Be2TaVB2 (P-6m2)

The starting structure is that of BeTaB (P-6m2), with half of the Ta replaced by V in one ordered arrangement.

PBEsol: plane-wave DFT (VASP), gave the structure
MACE-MPA-0: machine-learned potential, relaxed for itself

Computing times, on virtual CPUs of a shared server
Method | k-points | One run
PBEsol (VASP) | 13×13×6 | not given
MS2 (GPAW) | 13×13×6 | 1.7 min on 6 CPUs
MACE-MPA-0 | n/a | under 1 s on 1 CPU
One run is the wall time to compute the 6-atom cell from scratch, at fixed geometry with those k-points, plus any analysis of its bands, orbitals and charges, which differs between methods.

The density of states is a broadened average over interpolated bands, and can be 20% or more from the value at the Fermi level itself.

data_Be2TaVB2
_symmetry_space_group_name_H-M 'P-6m2'
_symmetry_Int_Tables_number 187
_cell_length_a 3.203
_cell_length_b 3.203
_cell_length_c 6.151
_cell_angle_alpha 90
_cell_angle_beta 90
_cell_angle_gamma 120
loop_
_atom_site_label
_atom_site_fract_x
_atom_site_fract_y
_atom_site_fract_z
Be1 0.6667 0.3333 0.2313
B1 0.3333 0.6667 0.2378
V1 0 0 0
Ta1 0 0 0.5

Method | Formation energy (eV/atom) | Volume per atom (Å³) | Bulk modulus (GPa) | Density of states at E_F (states/eV per atom)
PBEsol | −0.601 | 9.11 | n/a | 0.13
MACE-MPA-0 | −0.579 | 9.22 | 318 | n/a

It has no band gap in PBEsol, and the states at the Fermi level are mainly V d and Ta d.

At 0 K, MACE-MPA-0 finds no imaginary vibration in a supercell of 24 atoms.